Orthorhombic Mo2IrCo2Pt3 from first principles

The starting structure is that of MoPt (Pmma), with 1/4 of the Pt replaced by Ir and 1/2 of the Mo replaced by Co in one ordered arrangement.

How was it computed?
Our DFT code relaxed the cell in r2SCAN, with our DFT code's soft PAW datasets, plane waves to 500 eV, Gaussian smearing of 0.1 eV. A copy was also relaxed with the hybrid HSE06 (our DFT code) and PBEsol (our DFT code).

Computing times, on virtual CPUs of a shared AMD EPYC server
Method | k-points | One run
r2SCAN (our DFT code) | 15×9×4 | 2.1 min on 4 CPUs
PBEsol (our DFT code) | 15×9×4 | 3.6 min on 1 CPU
v2-sregTM (VASP) | 15×9×4 | not given
r2SCAN (our DFT code, second run) | 15×9×4 | 1.9 min on 2 CPUs
HSE06 (our DFT code) | 12×7×3 | 2.7 min on 8 CPUs
One run is the wall time to compute the 8-atom cell from scratch, at fixed geometry with those k-points, plus any analysis of its bands, orbitals and charges, which differs between methods.

r2SCAN tends to overstate a metal's moments. HSE06 tends to make a metal's bands too wide and its moments too large, so a GGA is often nearer to measurement. Bulk Mo2IrCo2Pt3 was computed with parallel spins. At its relaxed geometry under PBEsol, the lower of two antiparallel starts ends within 15 meV per magnetic atom, so the true order is left open. That test may not hold for r2SCAN, which finds much larger moments.

Where are the atoms?
Orthorhombic, Pmm2 (No. 25), with a = 2.704 Å, b = 4.377 Å, c = 9.633 Å
Co 1b (0, 1/2, 0.578), 1b (0, 1/2, 0.088)
Mo 1a (0, 0, 0.922), 1a (0, 0, 0.420)
Ir 1d (1/2, 1/2, 0.334)
Pt 1c (1/2, 0, 0.662), 1d (1/2, 1/2, 0.834), 1c (1/2, 0, 0.162)

What does the calculation predict?
Formation energy (eV/atom): r2SCAN gives −0.193, HSE06 gives −0.328, PBEsol gives −0.158
Spin moment per atom (μB): r2SCAN gives 0.59, HSE06 gives 0.56, PBEsol gives 0.43
Volume per atom (Å³): r2SCAN gives 14.25, HSE06 gives 14.32, PBEsol gives 13.86
Bulk modulus (GPa): r2SCAN gives 267, PBEsol gives 280

It has no band gap in r2SCAN. It has none in HSE06 either.

What is known of its stability?
At 0 K, PBEsol finds no imaginary vibration at the zone centre.